Hg2AlIn3Te8 (C2)

This crystal was derived from HgGa2Te4 (I-4) by replacing Ga by Al, then replacing 75% of the Al by In in an ordered pattern.

How was it computed?
GPAW relaxed the cell in PBEsol, with GPAW's PBE PAW data sets, plane waves to 550 eV, Gaussian smearing of 0.02 eV. A copy was also relaxed with the machine-learned potential MACE-MPA-0+D3(BJ).

Computing times, on virtual CPUs of a shared server
Method | k-points | One run
PBEsol (GPAW) | 4×4×3 | 3.6 min on 4 CPUs
MACE-MPA-0+D3(BJ) | n/a | under 1 s on 1 CPU
One run is the wall time to compute the 14-atom cell from scratch, at fixed geometry with those k-points, plus any analysis of its bands, orbitals and charges, which differs between methods.

Spin-orbit coupling is left out of the properties listed below, though the crystal holds Hg and Te.

Where are the atoms?
The crystal is monoclinic (C2). Its primitive cell in POSCAR format:
Hg2AlIn3Te8
1.0
3.1215 -3.1216 6.0557
3.1215 -3.1216 -6.0557
6.2468 6.247 0
In Al Te Hg
3 1 8 2
Direct
0.5036 0.5034 0.9963
0.9966 0.9964 0.5037
0.4981 0.0019 0.25
0.0021 0.4979 0.75
0.111 0.3939 0.0117
0.6073 0.8956 0.5312
0.6687 0.3915 0.2481
0.1599 0.866 0.7481
0.634 0.3401 0.7519
0.1085 0.8313 0.2519
0.6044 0.8927 0.9688
0.1061 0.389 0.4883
0.9973 0.9975 0.9973
0.5025 0.5027 0.5027

Al has 4 Te at 2.65 Å; In has 4 Te at 2.79 to 2.81 Å; Hg has 4 Te at 2.82 to 2.84 Å.

What does the calculation predict?
Property | PBEsol | MACE-MPA-0+D3(BJ)
Band gap (eV) | 0.65 | n/a
Formation energy (eV/atom) | −0.282 | −0.264
Volume per atom (Å³) | 33.74 | 34.32
Bulk modulus (GPa) | n/a | 31
Harmonic-mean electron mass (m_e) | 0.077 | n/a
Harmonic-mean hole mass (m_e) | 0.15 | n/a

In PBEsol the gap is direct in this ordered cell; the valence edge is mainly Te p.

What is known of its stability?
At 0 K, MACE-MPA-0+D3(BJ) finds no imaginary vibration at the zone centre.